Sc5AsSe5 (C2/m)

The starting structure is a calculated one from the Alexandria database (agm006056961).

Method
Structure relaxed by r2SCAN in our DFT code. Also run on that structure: the hybrid HSE06 (our DFT code). Relaxed separately: PBEsol (our DFT code) and the machine-learned potential MACE-MPA-0.

Computing times, on virtual CPUs of a shared AMD EPYC server
Method | k-points | One run
r2SCAN (our DFT code) | 7×7×5 | 1.9 min on 2 CPUs
r2SCAN (GPAW) | 7×7×5 | not given
PBEsol (our DFT code) | 7×7×5 | 1.9 min on 1 CPU
r2SCAN+D3(BJ)-ATM+SOC (our DFT code) | 7×7×5 | 4 min on 4 CPUs
HSE06 (our DFT code) | 7×7×5 | 3.7 min on 12 CPUs
HSE12s (our DFT code) | 7×7×5 | 3.1 min on 12 CPUs
MACE-MPA-0 | n/a | under 1 s on 1 CPU
One run is the wall time to compute the 11-atom cell from scratch, at fixed geometry with those k-points, plus any analysis of its bands, orbitals and charges, which differs between methods.

HSE06 tends to make a metal's bands too wide and its moments too large, so a GGA is often nearer to measurement. The density of states is a broadened average over interpolated bands, and can be 20% or more from the value at the Fermi level itself.

Structure
data_Sc5AsSe5
_symmetry_space_group_name_H-M 'C2/m'
_symmetry_Int_Tables_number 12
_cell_length_a 12.181
_cell_length_b 5.439
_cell_length_c 7.673
_cell_angle_alpha 90
_cell_angle_beta 108.33
_cell_angle_gamma 90
loop_
_atom_site_label
_atom_site_fract_x
_atom_site_fract_y
_atom_site_fract_z
Sc1 0 0 0
Sc2 0.6618 0 0.3317
Sc3 0.3404 0 0.1715
As1 0 0.5 0
Se1 0 0.5 0.5
Se2 0.1685 0 0.3341
Se3 0.8306 0 0.1642

Properties
Property | r2SCAN | HSE06 | PBEsol | MACE-MPA-0
Formation energy (eV/atom) | −1.915 | n/a | −1.711 | −1.658
Volume per atom (Å³) | 21.93 | n/a | 21.08 | 22.06
Bulk modulus (GPa) | n/a | n/a | 75 | 62
Density of states within 0.4 eV of E_F (states/eV per atom) | 0.33 | 0.27 | 0.33 | n/a
Shear modulus (GPa) | n/a | n/a | 50 | 46
Debye temperature from elasticity (K) | n/a | n/a | 379 | 363
Highest phonon at Γ (cm⁻¹) | n/a | n/a | 269 | 231

It has no band gap in r2SCAN, and the states at the Fermi level are mainly Sc d. It has none in HSE06 or HSE12s either.

Stability
At 0 K, PBEsol finds no imaginary vibration at the zone centre.